Crystal record: MnFePtPd (Cmmm)

This crystal was built from MnFePtNi (Cmmm; itself made from NiMn by substitution) by replacing Ni by Pd.

Method
PBEsol: plane-wave DFT (Quantum ESPRESSO), gave the structure
MACE-MPA-0: machine-learned potential, relaxed for itself
r2SCAN: meta-GGA DFT (VASP), at the PBEsol geometry
LDA (VWN): all-electron DFT (FLEUR), at the PBEsol geometry

Computing times, on virtual CPUs of a shared Intel Xeon server
Method | k-points | One run
PBEsol (Quantum ESPRESSO) | 6×6×13 | 4.1 min on 16 CPUs
LDA (VWN) (FLEUR) | 6×6×13 | not given
r2SCAN (VASP) | 6×6×13 | not given
MACE-MPA-0 | n/a | under 1 s on 1 CPU
One run is the wall time to compute the 8-atom cell from scratch, at fixed geometry with those k-points, plus any analysis of its bands, orbitals and charges, which differs between methods.

The formation energy's elemental references include antiferromagnetic fcc Mn. The density of states is a broadened average over interpolated bands, and can be 20% or more from the value at the Fermi level itself. The spins were started parallel, and another order may lie lower.

Structure
The crystal is orthorhombic (Cmmm). Its primitive cell in POSCAR format:
MnFePtPd
1.0
3.8226 -5.2895 0
3.8226 5.2895 0
0 0 2.7265
Mn Fe Pd Pt
2 2 2 2
Direct
0.5 0 0
0 0.5 0
0.3795 0.6205 0.5
0.6205 0.3795 0.5
0.1335 0.8665 0.5
0.8665 0.1335 0.5
0.7394 0.7394 0
0.2606 0.2606 0

Properties
Property | Method and value
Formation energy (eV/atom) | PBEsol gives −0.038, MACE-MPA-0 gives −0.139
Spin moment per atom (μB) | PBEsol gives 1.81, r2SCAN gives 1.94, LDA (VWN) gives 1.74
Volume per atom (Å³) | PBEsol gives 13.78, MACE-MPA-0 gives 14.55
Bulk modulus (GPa) | MACE-MPA-0 gives 157
Density of states at E_F (states/eV per atom) | PBEsol gives 0.95, r2SCAN gives 0.69, LDA (VWN) gives 1.14

It has no band gap in PBEsol, and the states at the Fermi level are mainly Fe d and Mn d.

Stability
At 0 K, MACE-MPA-0 finds no imaginary vibration in a supercell of 16 atoms.